Relaxed structures: MnCd3O4

In MnCd3O4, every Mn atom was replaced by Zn or Hg. Each began in the structure of MnCd3O4, and the atoms and the lattice relaxed within its symmetry.

Cd3HgO4 (Pm-3m), relaxed in PBE (VASP):
{"group": "Pm-3m", "cell": {"a": 4.824}, "sites": [["Cd", "3c", 0, 0.5, 0.5], ["Hg", "1a", 0, 0, 0], ["O", "1b", 0.5, 0.5, 0.5], ["O", "3d", 0, 0, 0.5]]}

Cd3HgO4 (P4/mmm), held on the lattice of MnCd3O4, relaxed in PBE (VASP):
{"group": "P4/mmm", "cell": {"a": 4.706, "c": 4.738}, "sites": [["Cd", "1c", 0.5, 0.5, 0], ["Cd", "2e", 0, 0.5, 0.5], ["Hg", "1a", 0, 0, 0], ["O", "1b", 0, 0, 0.5], ["O", "1d", 0.5, 0.5, 0.5], ["O", "2f", 0, 0.5, 0]]}
